Relaxed structures: CaFeOTe

Biaxial strain was applied to CaFeOTe in the (001) plane. Positive strain is tensile. The atoms and the rest of the lattice relaxed, so that the only stress is the imposed one.

CaFeOTe (P21/m), spin-polarized, relaxed in r2SCAN (VASP):
{"group": "P2_1/m", "cell": {"a": 4.09, "b": 6.147, "c": 6.836, "beta": 107.4}, "sites": [["Ca", "2e", 0.1702, 0.75, 0.3403], ["Fe", "2b", 0.5, 0, 0], ["O", "2e", 0.4137, 0.25, 0.8276], ["Te", "2e", 0.1301, 0.25, 0.2598]]}

CaFeOTe (P21/m), spin-polarized, relaxed in PBEsol (VASP):
{"group": "P2_1/m", "cell": {"a": 4.023, "b": 6.033, "c": 6.695, "beta": 107.47}, "sites": [["Ca", "2e", 0.1717, 0.75, 0.3433], ["Fe", "2b", 0.5, 0, 0], ["O", "2e", 0.4117, 0.25, 0.8233], ["Te", "2e", 0.125, 0.25, 0.2495]]}

CaFeOTe (P21/m), -2% biaxial strain in the (001) plane, spin-polarized, relaxed in r2SCAN (VASP):
{"group": "P2_1/m", "cell": {"a": 4.009, "b": 6.186, "c": 6.698, "beta": 107.4}, "sites": [["Ca", "2e", 0.1726, 0.75, 0.3453], ["Fe", "2b", 0.5, 0, 0], ["O", "2e", 0.4131, 0.25, 0.8262], ["Te", "2e", 0.1294, 0.25, 0.2585]]}

CaFeOTe (P21/m), -2% biaxial strain in the (001) plane, spin-polarized, relaxed in PBEsol (VASP):
{"group": "P2_1/m", "cell": {"a": 3.942, "b": 6.074, "c": 6.562, "beta": 107.48}, "sites": [["Ca", "2e", 0.1743, 0.75, 0.3489], ["Fe", "2b", 0.5, 0, 0], ["O", "2e", 0.4113, 0.25, 0.8224], ["Te", "2e", 0.1246, 0.25, 0.2487]]}

CaFeOTe (P21/m), -1% biaxial strain in the (001) plane, spin-polarized, relaxed in r2SCAN (VASP):
{"group": "P2_1/m", "cell": {"a": 4.05, "b": 6.165, "c": 6.767, "beta": 107.4}, "sites": [["Ca", "2e", 0.1714, 0.75, 0.3428], ["Fe", "2b", 0.5, 0, 0], ["O", "2e", 0.4134, 0.25, 0.8268], ["Te", "2e", 0.1298, 0.25, 0.2592]]}

CaFeOTe (P21/m), -1% biaxial strain in the (001) plane, spin-polarized, relaxed in PBEsol (VASP):
{"group": "P2_1/m", "cell": {"a": 3.982, "b": 6.053, "c": 6.628, "beta": 107.48}, "sites": [["Ca", "2e", 0.173, 0.75, 0.3462], ["Fe", "2b", 0.5, 0, 0], ["O", "2e", 0.4114, 0.25, 0.8228], ["Te", "2e", 0.1249, 0.25, 0.2492]]}

CaFeOTe (P21/m), +1% biaxial strain in the (001) plane, spin-polarized, relaxed in r2SCAN (VASP):
{"group": "P2_1/m", "cell": {"a": 4.131, "b": 6.129, "c": 6.904, "beta": 107.4}, "sites": [["Ca", "2e", 0.1687, 0.75, 0.3374], ["Fe", "2b", 0.5, 0, 0], ["O", "2e", 0.4142, 0.25, 0.8285], ["Te", "2e", 0.1304, 0.25, 0.2603]]}

CaFeOTe (P21/m), +1% biaxial strain in the (001) plane, spin-polarized, relaxed in PBEsol (VASP):
{"group": "P2_1/m", "cell": {"a": 4.063, "b": 6.015, "c": 6.762, "beta": 107.48}, "sites": [["Ca", "2e", 0.1701, 0.75, 0.3401], ["Fe", "2b", 0.5, 0, 0], ["O", "2e", 0.412, 0.25, 0.824], ["Te", "2e", 0.1251, 0.25, 0.2496]]}

CaFeOTe (P21/m), +2% biaxial strain in the (001) plane, spin-polarized, relaxed in r2SCAN (VASP):
{"group": "P2_1/m", "cell": {"a": 4.172, "b": 6.113, "c": 6.972, "beta": 107.4}, "sites": [["Ca", "2e", 0.1672, 0.75, 0.3342], ["Fe", "2b", 0.5, 0, 0], ["O", "2e", 0.4147, 0.25, 0.8295], ["Te", "2e", 0.1305, 0.25, 0.2604]]}

CaFeOTe (P21/m), +2% biaxial strain in the (001) plane, spin-polarized, relaxed in PBEsol (VASP):
{"group": "P2_1/m", "cell": {"a": 4.103, "b": 5.999, "c": 6.829, "beta": 107.48}, "sites": [["Ca", "2e", 0.1684, 0.75, 0.3367], ["Fe", "2b", 0.5, 0, 0], ["O", "2e", 0.4124, 0.25, 0.8248], ["Te", "2e", 0.1251, 0.25, 0.2494]]}

CaFeOTe (P21/m), +2% biaxial strain in the (001) plane, other dimensions held, spin-polarized, relaxed in r2SCAN (VASP):
{"group": "P2_1/m", "cell": {"a": 4.172, "b": 6.146, "c": 6.972, "beta": 107.4}, "sites": [["Ca", "2e", 0.1667, 0.25, 0.3333], ["Fe", "2b", 0.5, 0, 0], ["O", "2e", 0.4153, 0.75, 0.8308], ["Te", "2e", 0.131, 0.75, 0.2613]]}

CaFeOTe (P21/m), +2% biaxial strain in the (001) plane, other dimensions held, spin-polarized, relaxed in PBEsol (VASP):
{"group": "P2_1/m", "cell": {"a": 4.103, "b": 6.033, "c": 6.829, "beta": 107.48}, "sites": [["Ca", "2e", 0.1678, 0.25, 0.3355], ["Fe", "2b", 0.5, 0, 0], ["O", "2e", 0.4131, 0.75, 0.8263], ["Te", "2e", 0.1256, 0.75, 0.2506]]}
